Relaxed structures: TaRuSb

One point defect at a time was put into TaRuSb: Sb vacancy; Ta-on-Sb antisite; Sb-on-Ta antisite. The perfect cell has 24 atoms. Its lattice was held, and the atoms relaxed.

A neutral Sb vacancy in TaRuSb (F-43m), 24-atom cell, relaxed in PBEsol (VASP):
{"group": "F-43m", "cell": {"a": 12.245}, "sites": [["Ru", "16e", 0.1252, 0.1252, 0.6252], ["Ru", "16e", 0.1255, 0.1255, 0.1255], ["Sb", "4c", 0.25, 0.25, 0.25], ["Sb", "24f", 0, 0, 0.2482], ["Ta", "4a", 0, 0, 0], ["Ta", "4b", 0, 0, 0.5], ["Ta", "24g", 0.0003, 0.25, 0.75]]}

A neutral Ta-on-Sb antisite in TaRuSb (F-43m), 24-atom cell, relaxed in PBEsol (VASP):
{"group": "F-43m", "cell": {"a": 12.245}, "sites": [["Ru", "16e", 0.1241, 0.1241, 0.1241], ["Ru", "16e", 0.1293, 0.1293, 0.6293], ["Sb", "4c", 0.25, 0.25, 0.25], ["Sb", "24f", 0, 0, 0.2508], ["Ta", "4a", 0, 0, 0], ["Ta", "4b", 0, 0, 0.5], ["Ta", "4d", 0.25, 0.25, 0.75], ["Ta", "24g", 0.0012, 0.25, 0.25]]}

A neutral Sb-on-Ta antisite in TaRuSb (F-43m), 24-atom cell, relaxed in PBEsol (VASP):
{"group": "F-43m", "cell": {"a": 12.245}, "sites": [["Ru", "16e", 0.1258, 0.1258, 0.6258], ["Ru", "16e", 0.1261, 0.1261, 0.1261], ["Sb", "4a", 0, 0, 0], ["Sb", "4c", 0.25, 0.25, 0.25], ["Sb", "4d", 0.25, 0.25, 0.75], ["Sb", "24f", 0, 0, 0.2541], ["Ta", "4b", 0, 0, 0.5], ["Ta", "24g", 0.0003, 0.25, 0.75]]}
